Relaxed structures: TiW2HfSi4

One point defect at a time was put into TiW2HfSi4: Ti-on-Hf antisite; Ti-on-W antisite (site 1 of 2). The perfect cell has 32 atoms. Its lattice was held, and the atoms relaxed.

A neutral Ti-on-Hf antisite in TiW2HfSi4 (Pmm2), 32-atom cell, relaxed in LDA (VASP):
{"group": "Amm2", "cell": {"a": 7.915, "b": 11.874, "c": 10.23}, "sites": [["Hf", "2a", 0, 0, 0.5154], ["Hf", "4d", 0, 0.2479, 0.0163], ["Si", "4c", 0.2545, 0, 0.1825], ["Si", "4c", 0.2592, 0, 0.6864], ["Si", "8f", 0.2588, 0.2491, 0.6883], ["Si", "8f", 0.26, 0.1212, 0.9315], ["Si", "8f", 0.2629, 0.1258, 0.4286], ["Ti", "2a", 0, 0, 0.0157], ["Ti", "4d", 0, 0.1234, 0.7676], ["Ti", "4d", 0, 0.1245, 0.2644], ["W", "2b", 0.5, 0, 0.0173], ["W", "2b", 0.5, 0, 0.5165], ["W", "4e", 0.5, 0.1244, 0.2645], ["W", "4e", 0.5, 0.125, 0.7664], ["W", "4e", 0.5, 0.2492, 0.0165]]}

A neutral Ti-on-W antisite (site 1 of 2) in TiW2HfSi4 (Pmm2), 32-atom cell, relaxed in LDA (VASP):
{"group": "Amm2", "cell": {"a": 7.915, "b": 11.874, "c": 10.23}, "sites": [["Hf", "2a", 0, 0, 0.015], ["Hf", "2a", 0, 0, 0.5172], ["Hf", "4d", 0, 0.249, 0.5163], ["Si", "4c", 0.2561, 0, 0.1876], ["Si", "4c", 0.2594, 0, 0.69], ["Si", "8f", 0.2599, 0.2485, 0.1871], ["Si", "8f", 0.2612, 0.1263, 0.928], ["Si", "8f", 0.2632, 0.1242, 0.4289], ["Ti", "2b", 0.5, 0, 0.0164], ["Ti", "4d", 0, 0.1243, 0.2665], ["Ti", "4d", 0, 0.1255, 0.7653], ["W", "2b", 0.5, 0, 0.5186], ["W", "4e", 0.5, 0.1238, 0.265], ["W", "4e", 0.5, 0.1256, 0.7648], ["W", "4e", 0.5, 0.2483, 0.5168]]}
